Relaxed structures: TaSiC2

In TaSiC2, every Ta atom was replaced by Zr or Nb. Each began in the structure of TaSiC2, and the atoms and the lattice relaxed within its symmetry.

NbSiC2 (P3m1), relaxed in PBEsol (VASP):
{"group": "P3m1", "cell": {"a": 3.189, "c": 16.506}, "sites": [["C", "1a", 0, 0, 0.2776], ["C", "1a", 0, 0, 0.9435], ["C", "1b", "1/3", "2/3", 0.128], ["C", "1b", "1/3", "2/3", 0.6426], ["C", "1c", "2/3", "1/3", 0.4586], ["C", "1c", "2/3", "1/3", 0.7928], ["Nb", "1b", "1/3", "2/3", 0.5117], ["Nb", "1b", "1/3", "2/3", 0.9983], ["Nb", "1c", "2/3", "1/3", 0.3337], ["Si", "1a", 0, 0, 0.1628], ["Si", "1a", 0, 0, 0.8281], ["Si", "1c", "2/3", "1/3", 0.6761]]}

ZrSiC2 (P3m1), held on the lattice of TaSiC2, relaxed in PBEsol (VASP):
{"group": "P3m1", "cell": {"a": 3.2, "c": 16.446}, "sites": [["C", "1a", 0, 0, 0.2729], ["C", "1a", 0, 0, 0.9394], ["C", "1b", "1/3", "2/3", 0.1284], ["C", "1b", "1/3", "2/3", 0.6484], ["C", "1c", "2/3", "1/3", 0.4609], ["C", "1c", "2/3", "1/3", 0.7936], ["Si", "1a", 0, 0, 0.1603], ["Si", "1a", 0, 0, 0.8275], ["Si", "1c", "2/3", "1/3", 0.6796], ["Zr", "1b", "1/3", "2/3", 0.5156], ["Zr", "1b", "1/3", "2/3", 0.9959], ["Zr", "1c", "2/3", "1/3", 0.3313]]}
